Relaxed structures: MnFe3Ni2Ge2

In MnFe3Ni2Ge2, every Mn atom was replaced by Co or Cu. Each began in the structure of MnFe3Ni2Ge2, and the atoms and the lattice relaxed within its symmetry.

MnFe3Ni2Ge2 (Fmmm), spin-polarized, relaxed in PBEsol:
{"group": "Fmmm", "cell": {"a": 6.853, "b": 7.162, "c": 7.467}, "sites": [["Fe", "4a", 0, 0, 0], ["Fe", "8e", 0.25, 0.25, 0], ["Ge", "8c", 0, 0.25, 0.25], ["Mn", "4b", 0, 0, 0.5], ["Ni", "8d", 0.25, 0, 0.25]]}

MnFe3Ni2Ge2 (Fmmm), spin-polarized, relaxed in r2SCAN:
{"group": "Fmmm", "cell": {"a": 6.994, "b": 7.214, "c": 7.627}, "sites": [["Fe", "4a", 0, 0, 0], ["Fe", "8e", 0.25, 0.25, 0], ["Ge", "8c", 0, 0.25, 0.25], ["Mn", "4b", 0, 0, 0.5], ["Ni", "8d", 0.25, 0, 0.25]]}

MnFe3Ni2Ge2 (Fmmm), spin-polarized, relaxed in HSE06 (doubtful):
{"group": "Fmmm", "cell": {"a": 7.199, "b": 7.254, "c": 7.82}, "sites": [["Fe", "4a", 0, 0, 0], ["Fe", "8e", 0.25, 0.25, 0], ["Ge", "8c", 0, 0.25, 0.25], ["Mn", "4b", 0, 0, 0.5], ["Ni", "8d", 0.25, 0, 0.25]]}

Fe3CuNi2Ge2 (Fmmm), spin-polarized, relaxed in r2SCAN (doubtful):
{"group": "Fmmm", "cell": {"a": 7.032, "b": 7.254, "c": 7.481}, "sites": [["Cu", "4b", 0, 0, 0.5], ["Fe", "4a", 0, 0, 0], ["Fe", "8e", 0.25, 0.25, 0], ["Ge", "8c", 0, 0.25, 0.25], ["Ni", "8d", 0.25, 0, 0.25]]}

Fe3CuNi2Ge2 (Fmmm), spin-polarized, relaxed in HSE06 (doubtful):
{"group": "Fmmm", "cell": {"a": 7.182, "b": 7.22, "c": 7.646}, "sites": [["Cu", "4b", 0, 0, 0.5], ["Fe", "4a", 0, 0, 0], ["Fe", "8e", 0.25, 0.25, 0], ["Ge", "8c", 0, 0.25, 0.25], ["Ni", "8d", 0.25, 0, 0.25]]}
